Relaxed structures: TiTaVSi6

In TiTaVSi6, every Ta atom was replaced by Zr or Nb. Each began in the structure of TiTaVSi6, and the atoms and the lattice relaxed within its symmetry.

TiZrVSi6 (P2), relaxed in PBEsol (VASP):
{"group": "P2", "cell": {"a": 4.716, "b": 6.57, "c": 4.74, "beta": 119.4}, "sites": [["Si", "2e", 0.1576, 0.506, 0.3274], ["Si", "2e", 0.1629, 0.1708, 0.8419], ["Si", "2e", 0.321, 0.8231, 0.1524], ["Ti", "1b", 0, 0.8354, 0.5], ["V", "1c", 0.5, 0.4993, 0], ["Zr", "1d", 0.5, 0.1654, 0.5]]}

TiNbVSi6 (P2), relaxed in r2SCAN (VASP):
{"group": "P2", "cell": {"a": 4.667, "b": 6.484, "c": 4.691, "beta": 119.65}, "sites": [["Nb", "1d", 0.5, 0.1651, 0.5], ["Si", "2e", 0.1596, 0.5021, 0.3238], ["Si", "2e", 0.1663, 0.1711, 0.8405], ["Si", "2e", 0.3153, 0.8268, 0.1519], ["Ti", "1b", 0, 0.8348, 0.5], ["V", "1c", 0.5, 0.5, 0]]}

TiNbVSi6 (P2), relaxed in PBEsol (VASP):
{"group": "P2", "cell": {"a": 4.651, "b": 6.475, "c": 4.671, "beta": 119.71}, "sites": [["Nb", "1d", 0.5, 0.1653, 0.5], ["Si", "2e", 0.1604, 0.5025, 0.326], ["Si", "2e", 0.1664, 0.1705, 0.8394], ["Si", "2e", 0.318, 0.827, 0.1537], ["Ti", "1b", 0, 0.8349, 0.5], ["V", "1c", 0.5, 0.4998, 0]]}
